Relaxed structures: SiO2

Biaxial strain was applied to SiO2 in the (001) plane. Positive strain is tensile. The atoms and the rest of the lattice relaxed, so that the only stress is the imposed one.

SiO2 (P1), -1.2% biaxial strain in the (001) plane, relaxed in PBEsol (VASP):
12
Lattice="4.8789 0.0022 0.0101 -1.5259 -3.4267 -6.1252 -1.5277 6.8585 0.0251" pbc="T T T"
O 0.612 1.171 -6.048
O 3.085 -3.22 -5.799
O 1.234 -1.381 -5.589
Si 0.047 -0.283 -5.543
Si 1.178 2.288 -4.984
O 2.471 1.687 -4.241
O -0.467 -0.073 -3.998
O 0.037 2.538 -3.839
Si -1.043 1.369 -3.461
O 3.562 1.301 -1.866
O 0.34 2.676 -0.361
Si 4.036 1.567 -0.342

SiO2 (P1), -2.4% biaxial strain in the (001) plane, relaxed in PBEsol (VASP):
12
Lattice="4.8197 0.0022 0.0243 -1.5256 -3.4185 -6.2011 -1.5092 6.7753 0.0568" pbc="T T T"
O 0.609 1.166 -6.095
O 3.109 -3.177 -5.799
O 1.183 -1.417 -5.697
Si 0.028 -0.29 -5.622
Si 1.143 2.252 -4.985
O 2.355 1.591 -4.161
O -0.473 -0.115 -4.07
O -0.043 2.517 -3.892
Si -1.054 1.301 -3.475
O 3.58 1.19 -1.857
O 0.32 2.708 -0.387
Si 4.012 1.544 -0.34

SiO2 (P1), -3.6% biaxial strain in the (001) plane, relaxed in PBEsol (VASP):
12
Lattice="4.7605 0.0021 0.0523 -1.5441 -3.4135 -6.2494 -1.4905 6.692 0.0866" pbc="T T T"
O 0.616 1.146 -6.111
O 3.117 -3.147 -5.768
O 1.147 -1.446 -5.742
Si 0.008 -0.307 -5.672
Si 1.088 2.211 -4.954
O -0.529 -0.153 -4.13
O 2.192 1.511 -4.016
O -0.169 2.496 -3.951
Si -1.1 1.239 -3.476
O 3.594 1.092 -1.823
O 0.338 2.715 -0.428
Si 4.005 1.519 -0.321

SiO2 (P1), -3.6% biaxial strain in the (001) plane, other dimensions held, relaxed in PBEsol (VASP):
12
Lattice="4.7604 0.0021 -0.0001 -1.4763 -3.3173 -6.0398 -1.4906 6.692 -0.0019" pbc="T T T"
O 1.337 -1.232 -5.561
Si 0.112 -0.191 -5.597
O 1.683 3.653 -5.526
Si 1.09 2.319 -4.85
O -0.506 -0.083 -4.09
O 2.186 1.559 -3.955
O -0.171 2.56 -3.837
Si -1.096 1.277 -3.403
O 3.569 1.016 -1.82
O 0.454 2.614 -0.592
Si 4.057 1.506 -0.366
O 2.089 4.616 -0.005
